Relaxed structures: LiZn

In LiZn, every Zn atom was replaced by Al, Cd or In. Each began in the structure of LiZn, and the atoms and the lattice relaxed within its symmetry.

LiAl (P4/mmm), unstable to distortion according to a learned potential, relaxed in PBEsol (VASP):
{"group": "P4/mmm", "cell": {"a": 3.068, "c": 3.222}, "sites": [["Al", "1d", 0.5, 0.5, 0.5], ["Li", "1a", 0, 0, 0]]}

LiCd (P4/mmm), held on the lattice of LiZn, relaxed in PBEsol (VASP):
{"group": "P4/mmm", "cell": {"a": 3.03, "c": 3.031}, "sites": [["Cd", "1d", 0.5, 0.5, 0.5], ["Li", "1a", 0, 0, 0]]}
